Crystal record: Sc2ZrTaNi8Ga4 (Imm2)

This crystal was modelled from ScZrNi4Ga2 (P-6m2) by replacing 50% of the Zr by Ta in an ordered pattern.

The geometry is from r2SCAN (our DFT code, 500 eV cutoff) under symmetry constraints. Values from the hybrid HSE06 (our DFT code), PBEsol (our DFT code) and the machine-learned potential PET-OMat-S follow a separate relaxation.

Computing times, on virtual CPUs of a shared AMD EPYC server
Method | k-points | One run
r2SCAN (our DFT code) | 8×8×8 | 4.2 min on 2 CPUs
r2SCAN (GPAW) | 8×8×8 | not given
PBEsol (our DFT code) | 8×8×8 | 2.6 min on 2 CPUs
r2SCAN (our DFT code, second run) | 8×8×8 | 2.8 min on 2 CPUs
HSE06 (our DFT code) | 8×8×8 | 3.2 min on 16 CPUs
PET-OMat-S | n/a | under 1 s on 1 CPU
PBEsol+DMFT (w2dynamics) | 8×8×8 | not given
One run is the wall time to compute the 16-atom cell from scratch, at fixed geometry with those k-points, plus any analysis of its bands, orbitals and charges, which differs between methods. DMFT's k-points and times are for primitive cells, which can have fewer atoms, and one run covers its bands and all the iterations of its loop.

The properties listed below are for a state with no moment on Ni. HSE06 tends to make a metal's bands too wide and its moments too large, so a GGA is often nearer to measurement. The density of states is a broadened average over interpolated bands, and can be 20% or more from the value at the Fermi level itself.

Formation energy (eV/atom): r2SCAN gives −0.546, HSE06 gives −0.561, PBEsol gives −0.563, PET-OMat-S gives −0.533
Volume per atom (Å³): r2SCAN gives 14.03, HSE06 gives 14.07, PBEsol gives 13.83, PET-OMat-S gives 14.35
Bulk modulus (GPa): PBEsol gives 158, PET-OMat-S gives 143
Density of states within 0.4 eV of E_F (states/eV per atom): r2SCAN gives 0.57, HSE06 gives 0.46, PBEsol gives 0.62
Shear modulus (GPa): PBEsol gives 64, PET-OMat-S gives 61
Debye temperature from elasticity (K): PBEsol gives 386, PET-OMat-S gives 379

It has no band gap in r2SCAN. It has none in HSE06 either. Dynamical mean-field theory (PBEsol+DMFT in w2dynamics; U = 8.5 eV and J = 0.93 eV on Ni d) describes the paramagnet at 600 K. Such results depend on U and J. The paramagnet is a Fermi liquid. It has a mass enhancement of 1.1 and no large unscreened d moment.

At 0 K, PBEsol finds no imaginary vibration at the zone centre.

data_Sc2ZrTaNi8Ga4
_symmetry_space_group_name_H-M 'Imm2'
_symmetry_Int_Tables_number 44
_cell_length_a 4.035
_cell_length_b 15.926
_cell_length_c 6.988
_cell_angle_alpha 90
_cell_angle_beta 90
_cell_angle_gamma 90
loop_
_atom_site_label
_atom_site_fract_x
_atom_site_fract_y
_atom_site_fract_z
Sc1 0 0.2497 0.0002
Ni1 0 0.4199 0.9929
Ni2 0 0.0784 0.0071
Ni3 0 0.3385 0.6658
Ni4 0 0.1651 0.6674
Ga1 0 0.1274 0.3341
Ga2 0 0.3739 0.3327
Ta1 0.5 0 0.1659
Zr1 0 0 0.6672